Relaxed structures: Sc2AgSi2

In Sc2AgSi2, one Sc atom in 12 was replaced by Zr or Er. All runs used one cell of 30 atoms, in which the atoms and the lattice relaxed.

Sc2AgSi2 (P4/mbm), relaxed in PBEsol:
{"group": "P4/mbm", "cell": {"a": 6.587, "c": 3.986}, "sites": [["Ag", "2b", 0, 0, 0.5], ["Sc", "4g", 0.1725, 0.6725, 0], ["Si", "4h", 0.1263, 0.3737, 0.5]]}

Zr substituting for Sc in Sc2AgSi2 (P4/mbm), 1 in 12, relaxed in PBEsol:
{"group": "Amm2", "cell": {"a": 11.924, "b": 9.327, "c": 9.321}, "sites": [["Ag", "4e", 0.5, 0.25, 0.7497], ["Ag", "8f", 0.1651, 0.2484, 0.251], ["Sc", "2a", 0, 0, 0.3256], ["Sc", "4c", 0.3325, 0, 0.3269], ["Sc", "4c", 0.3327, 0, 0.6726], ["Sc", "4d", 0, 0.1733, 0.0004], ["Sc", "8f", 0.3334, 0.1726, 0.9998], ["Si", "2b", 0.5, 0, 0.126], ["Si", "2b", 0.5, 0, 0.8738], ["Si", "4c", 0.1664, 0, 0.1247], ["Si", "4c", 0.1668, 0, 0.873], ["Si", "4e", 0.5, 0.1259, 0.4996], ["Si", "8f", 0.167, 0.1257, 0.5016], ["Zr", "2a", 0, 0, 0.6712]]}

Er substituting for Sc in Sc2AgSi2 (P4/mbm), 1 in 12, spin-polarized, relaxed in PBEsol:
{"group": "Amm2", "cell": {"a": 12.029, "b": 9.315, "c": 9.368}, "sites": [["Ag", "4e", 0.5, 0.2499, 0.7503], ["Ag", "8f", 0.1715, 0.2499, 0.2495], ["Er", "2a", 0, 0, 0.6727], ["Sc", "2a", 0, 0, 0.3262], ["Sc", "4c", 0.3337, 0, 0.6725], ["Sc", "4c", 0.336, 0, 0.3276], ["Sc", "4d", 0, 0.1717, 0.001], ["Sc", "8f", 0.3349, 0.1723, 0.0003], ["Si", "2b", 0.5, 0, 0.1253], ["Si", "2b", 0.5, 0, 0.8734], ["Si", "4c", 0.1682, 0, 0.1284], ["Si", "4c", 0.1693, 0, 0.8777], ["Si", "4e", 0.5, 0.1262, 0.5008], ["Si", "8f", 0.1695, 0.1271, 0.4967]]}
